Relaxed structures: Pb2STe

In Pb2STe, one Pb atom in 14 (7-fold site) was replaced by Cu or Sn. All runs used one cell of 28 atoms, in which the atoms and the lattice relaxed.

Pb2STe (R3m), relaxed in r2SCAN:
{"group": "R3m", "cell": {"a": 4.312, "c": 23.931}, "sites": [["Pb", "3a", 0, 0, 0.0005], ["Pb", "3a", 0, 0, 0.157], ["S", "3a", 0, 0, 0.391], ["Te", "3a", 0, 0, 0.5656]]}

Pb2STe (R3m), relaxed in r2SCAN+rVV10+SOC:
{"group": "R3m", "cell": {"a": 4.267, "c": 23.784}, "sites": [["Pb", "3a", 0, 0, 0.8433], ["Pb", "3a", 0, 0, 0.9998], ["S", "3a", 0, 0, 0.6089], ["Te", "3a", 0, 0, 0.434]]}

Cu substituting for Pb (7-fold site) in Pb2STe (R3m), 1 in 14, relaxed in r2SCAN:
{"group": "R3", "cell": {"a": 11.305, "c": 24.019}, "sites": [["Cu", "3a", 0, 0, 0.0708], ["Pb", "3a", 0, 0, 0.2795], ["Pb", "9b", 0.0473, 0.804, 0.7987], ["Pb", "9b", 0.0497, 0.8106, 0.9548], ["Pb", "9b", 0.1416, 0.4307, 0.2887], ["Pb", "9b", 0.1436, 0.4257, 0.1323], ["S", "3a", 0, 0, 0.8971], ["S", "9b", 0.0453, 0.8088, 0.5621], ["S", "9b", 0.1347, 0.421, 0.8957], ["Te", "3a", 0, 0, 0.7254], ["Te", "9b", 0.0486, 0.8125, 0.3883], ["Te", "9b", 0.1421, 0.4283, 0.7223]]}

Cu substituting for Pb (7-fold site) in Pb2STe (R3m), 1 in 14, relaxed in PBEsol:
{"group": "R3", "cell": {"a": 11.164, "c": 23.136}, "sites": [["Cu", "3a", 0, 0, 0.0761], ["Pb", "3a", 0, 0, 0.8642], ["Pb", "9b", 0.0459, 0.2366, 0.5174], ["Pb", "9b", 0.0492, 0.2384, 0.6723], ["Pb", "9b", 0.1354, 0.7107, 0.0073], ["Pb", "9b", 0.1449, 0.7166, 0.8517], ["S", "3a", 0, 0, 0.2502], ["S", "9b", 0.0483, 0.2498, 0.9168], ["S", "9b", 0.1435, 0.7127, 0.2511], ["Te", "3a", 0, 0, 0.4201], ["Te", "9b", 0.0468, 0.2405, 0.0883], ["Te", "9b", 0.1471, 0.7136, 0.4244]]}

Cu substituting for Pb (7-fold site) in Pb2STe (R3m), 1 in 14, relaxed in r2SCAN+rVV10+SOC:
{"group": "R3", "cell": {"a": 11.156, "c": 24.06}, "sites": [["Cu", "3a", 0, 0, 0.9261], ["Pb", "3a", 0, 0, 0.7205], ["Pb", "9b", 0.0456, 0.2371, 0.3787], ["Pb", "9b", 0.0506, 0.24, 0.534], ["Pb", "9b", 0.1379, 0.7133, 0.8675], ["Pb", "9b", 0.1441, 0.7162, 0.712], ["S", "3a", 0, 0, 0.1034], ["S", "9b", 0.0486, 0.245, 0.7718], ["S", "9b", 0.1419, 0.7138, 0.1046], ["Te", "3a", 0, 0, 0.2757], ["Te", "9b", 0.0471, 0.2391, 0.9438], ["Te", "9b", 0.1455, 0.715, 0.2786]]}

Sn substituting for Pb (7-fold site) in Pb2STe (R3m), 1 in 14, relaxed in r2SCAN:
{"group": "R3", "cell": {"a": 11.388, "c": 24.04}, "sites": [["Pb", "3a", 0, 0, 0.5656], ["Pb", "9b", 0.0463, 0.8066, 0.0819], ["Pb", "9b", 0.0483, 0.8101, 0.2379], ["Pb", "9b", 0.1431, 0.4305, 0.5715], ["Pb", "9b", 0.1444, 0.4286, 0.4152], ["S", "3a", 0, 0, 0.1811], ["S", "9b", 0.0458, 0.8088, 0.847], ["S", "9b", 0.1358, 0.4215, 0.1811], ["Sn", "3a", 0, 0, 0.4069], ["Te", "3a", 0, 0, 0.0082], ["Te", "9b", 0.0489, 0.8119, 0.6724], ["Te", "9b", 0.1443, 0.4308, 0.0063]]}

Sn substituting for Pb (7-fold site) in Pb2STe (R3m), 1 in 14, relaxed in PBEsol:
{"group": "R3", "cell": {"a": 11.242, "c": 23.088}, "sites": [["Pb", "3a", 0, 0, 0.86], ["Pb", "9b", 0.0467, 0.2374, 0.5213], ["Pb", "9b", 0.0485, 0.2377, 0.6766], ["Pb", "9b", 0.1404, 0.7124, 0.0102], ["Pb", "9b", 0.1434, 0.7154, 0.8551], ["S", "3a", 0, 0, 0.2512], ["S", "9b", 0.0477, 0.2434, 0.9181], ["S", "9b", 0.1425, 0.7127, 0.2515], ["Sn", "3a", 0, 0, 0.0168], ["Te", "3a", 0, 0, 0.4237], ["Te", "9b", 0.0471, 0.236, 0.0908], ["Te", "9b", 0.1451, 0.715, 0.4255]]}

Sn substituting for Pb (7-fold site) in Pb2STe (R3m), 1 in 14, relaxed in r2SCAN+rVV10+SOC:
{"group": "R3", "cell": {"a": 11.271, "c": 23.847}, "sites": [["Pb", "3a", 0, 0, 0.2817], ["Pb", "9b", 0.0465, 0.8072, 0.7962], ["Pb", "9b", 0.0483, 0.8099, 0.9523], ["Pb", "9b", 0.1429, 0.43, 0.286], ["Pb", "9b", 0.1441, 0.4287, 0.1296], ["S", "3a", 0, 0, 0.8949], ["S", "9b", 0.046, 0.809, 0.5612], ["S", "9b", 0.1378, 0.4237, 0.8949], ["Sn", "3a", 0, 0, 0.1234], ["Te", "3a", 0, 0, 0.7213], ["Te", "9b", 0.0487, 0.8115, 0.3862], ["Te", "9b", 0.1446, 0.4311, 0.7203]]}
